Relaxed structures: TiAu2

Biaxial strain was applied to TiAu2 in the (110) plane. Positive strain is tensile. The atoms and the rest of the lattice relaxed, so that the only stress is the imposed one.

TiAu2 (I4/mmm), spin-polarized, relaxed in SOGGA (VASP):
{"group": "I4/mmm", "cell": {"a": 3.398, "c": 8.435}, "sites": [["Au", "4e", 0, 0, 0.3348], ["Ti", "2a", 0, 0, 0]]}

TiAu2 (I4/mmm), -1.5% biaxial strain in the (110) plane, spin-polarized, relaxed in PBEsol (GPAW):
{"group": "Fmmm", "cell": {"a": 4.768, "b": 4.884, "c": 8.372}, "sites": [["Au", "8i", 0, 0, 0.3349], ["Ti", "4a", 0, 0, 0]]}

TiAu2 (I4/mmm), -1.5% biaxial strain in the (110) plane, spin-polarized, relaxed in SOGGA (VASP):
{"group": "Fmmm", "cell": {"a": 4.734, "b": 4.847, "c": 8.308}, "sites": [["Au", "8i", 0, 0, 0.3344], ["Ti", "4a", 0, 0, 0]]}

TiAu2 (I4/mmm), -1.5% biaxial strain in the (110) plane, spin-polarized, relaxed in r2SCAN (VASP):
{"group": "Fmmm", "cell": {"a": 4.786, "b": 4.906, "c": 8.459}, "sites": [["Au", "8i", 0, 0, 0.3351], ["Ti", "4a", 0, 0, 0]]}

TiAu2 (I4/mmm), -0.75% biaxial strain in the (110) plane, spin-polarized, relaxed in PBEsol (GPAW):
{"group": "Fmmm", "cell": {"a": 4.804, "b": 4.862, "c": 8.436}, "sites": [["Au", "8i", 0, 0, 0.3351], ["Ti", "4a", 0, 0, 0]]}

TiAu2 (I4/mmm), -0.75% biaxial strain in the (110) plane, spin-polarized, relaxed in SOGGA (VASP):
{"group": "Fmmm", "cell": {"a": 4.77, "b": 4.826, "c": 8.371}, "sites": [["Au", "8i", 0, 0, 0.3346], ["Ti", "4a", 0, 0, 0]]}

TiAu2 (I4/mmm), -0.75% biaxial strain in the (110) plane, spin-polarized, relaxed in r2SCAN (VASP):
{"group": "Fmmm", "cell": {"a": 4.823, "b": 4.883, "c": 8.524}, "sites": [["Au", "8i", 0, 0, 0.3353], ["Ti", "4a", 0, 0, 0]]}

TiAu2 (I4/mmm), +0.75% biaxial strain in the (110) plane, spin-polarized, relaxed in PBEsol (GPAW):
{"group": "Fmmm", "cell": {"a": 4.818, "b": 4.877, "c": 8.563}, "sites": [["Au", "8i", 0, 0, 0.3356], ["Ti", "4a", 0, 0, 0]]}

TiAu2 (I4/mmm), +0.75% biaxial strain in the (110) plane, spin-polarized, relaxed in SOGGA (VASP):
{"group": "Fmmm", "cell": {"a": 4.785, "b": 4.842, "c": 8.498}, "sites": [["Au", "8i", 0, 0, 0.335], ["Ti", "4a", 0, 0, 0]]}

TiAu2 (I4/mmm), +0.75% biaxial strain in the (110) plane, spin-polarized, relaxed in r2SCAN (VASP):
{"group": "Fmmm", "cell": {"a": 4.836, "b": 4.896, "c": 8.653}, "sites": [["Au", "8i", 0, 0, 0.3359], ["Ti", "4a", 0, 0, 0]]}

TiAu2 (I4/mmm), +1.5% biaxial strain in the (110) plane, spin-polarized, relaxed in PBEsol (GPAW):
{"group": "Fmmm", "cell": {"a": 4.797, "b": 4.913, "c": 8.627}, "sites": [["Au", "8i", 0, 0, 0.3358], ["Ti", "4a", 0, 0, 0]]}

TiAu2 (I4/mmm), +1.5% biaxial strain in the (110) plane, spin-polarized, relaxed in SOGGA (VASP):
{"group": "Fmmm", "cell": {"a": 4.764, "b": 4.878, "c": 8.561}, "sites": [["Au", "8i", 0, 0, 0.3352], ["Ti", "4a", 0, 0, 0]]}

TiAu2 (I4/mmm), +1.5% biaxial strain in the (110) plane, spin-polarized, relaxed in r2SCAN (VASP):
{"group": "Fmmm", "cell": {"a": 4.813, "b": 4.932, "c": 8.717}, "sites": [["Au", "8i", 0, 0, 0.3362], ["Ti", "4a", 0, 0, 0]]}

TiAu2 (I4/mmm), +1.5% biaxial strain in the (110) plane, other dimensions held, spin-polarized, relaxed in PBEsol (GPAW):
{"group": "Fmmm", "cell": {"a": 4.84, "b": 4.913, "c": 8.627}, "sites": [["Au", "8i", 0, 0, 0.3357], ["Ti", "4a", 0, 0, 0]]}

TiAu2 (I4/mmm), +1.5% biaxial strain in the (110) plane, other dimensions held, spin-polarized, relaxed in SOGGA (VASP):
{"group": "Fmmm", "cell": {"a": 4.806, "b": 4.878, "c": 8.561}, "sites": [["Au", "8i", 0, 0, 0.3351], ["Ti", "4a", 0, 0, 0]]}

TiAu2 (I4/mmm), +1.5% biaxial strain in the (110) plane, other dimensions held, spin-polarized, relaxed in r2SCAN (VASP):
{"group": "Fmmm", "cell": {"a": 4.859, "b": 4.932, "c": 8.717}, "sites": [["Au", "8i", 0, 0, 0.336], ["Ti", "4a", 0, 0, 0]]}
